Relaxed structures: VPt2Se4Te2

In VPt2Se4Te2, every Pt atom was replaced by Ti or Sn. Each began in the structure of VPt2Se4Te2, and the atoms and the lattice relaxed within its symmetry.

VPt2Se4Te2 (C2/m), spin-polarized, relaxed in r2SCAN+rVV10 (our DFT code):
{"group": "C2/m", "cell": {"a": 6.67, "b": 11.161, "c": 5.503, "beta": 93.04}, "sites": [["Pt", "4g", 0, 0.3286, 0], ["Se", "8j", 0.1864, 0.1632, 0.2405], ["Te", "4i", 0.1744, 0.5, 0.2709], ["V", "2a", 0, 0, 0]]}

VPt2Se4Te2 (C2/m), spin-polarized, relaxed in SCAN+rVV10 (VASP):
{"group": "C2/m", "cell": {"a": 6.669, "b": 11.114, "c": 5.47, "beta": 93.34}, "sites": [["Pt", "4g", 0, 0.3286, 0], ["Se", "8j", 0.1894, 0.1639, 0.2393], ["Te", "4i", 0.1729, 0.5, 0.2692], ["V", "2a", 0, 0, 0]]}

VTi2Se4Te2 (C2/m), spin-polarized, relaxed in rVV10 (our DFT code):
{"group": "C2/m", "cell": {"a": 6.275, "b": 10.826, "c": 6.358, "beta": 91.23}, "sites": [["Se", "8j", 0.1729, 0.1633, 0.2413], ["Te", "4i", 0.174, 0.5, 0.2785], ["Ti", "4g", 0, 0.3248, 0], ["V", "2a", 0, 0, 0]]}

VSn2Se4Te2 (C2/m), spin-polarized, not the ground state, relaxed in rVV10 (our DFT code):
{"group": "C2/m", "cell": {"a": 7.096, "b": 11.995, "c": 5.765, "beta": 91.3}, "sites": [["Se", "8j", 0.1555, 0.1497, 0.252], ["Sn", "4g", 0, 0.3285, 0], ["Te", "4i", 0.1989, 0.5, 0.3006], ["V", "2a", 0, 0, 0]]}

VSn2Se4Te2 (C2/m), spin-polarized, not the ground state, relaxed in SCAN+rVV10 (VASP):
{"group": "C2/m", "cell": {"a": 6.994, "b": 11.871, "c": 5.535, "beta": 94.62}, "sites": [["Se", "8j", 0.1706, 0.1536, 0.26], ["Sn", "4g", 0, 0.3275, 0], ["Te", "4i", 0.203, 0.5, 0.3055], ["V", "2a", 0, 0, 0]]}

VSn2Se4Te2 (C2/m), held on the lattice of VPt2Se4Te2, spin-polarized, relaxed in r2SCAN+rVV10 (our DFT code):
{"group": "C2/m", "cell": {"a": 6.67, "b": 11.161, "c": 5.503, "beta": 93.05}, "sites": [["Se", "8j", 0.1678, 0.1562, 0.2692], ["Sn", "4g", 0, 0.3277, 0], ["Te", "4i", 0.1979, 0.5, 0.3063], ["V", "2a", 0, 0, 0]]}

VSn2Se4Te2 (C2/m), held on the lattice of VPt2Se4Te2, spin-polarized, relaxed in rVV10 (our DFT code):
{"group": "C2/m", "cell": {"a": 6.754, "b": 11.409, "c": 5.561, "beta": 92.92}, "sites": [["Se", "8j", 0.1621, 0.1539, 0.2708], ["Sn", "4g", 0, 0.3285, 0], ["Te", "4i", 0.2004, 0.5, 0.3083], ["V", "2a", 0, 0, 0]]}
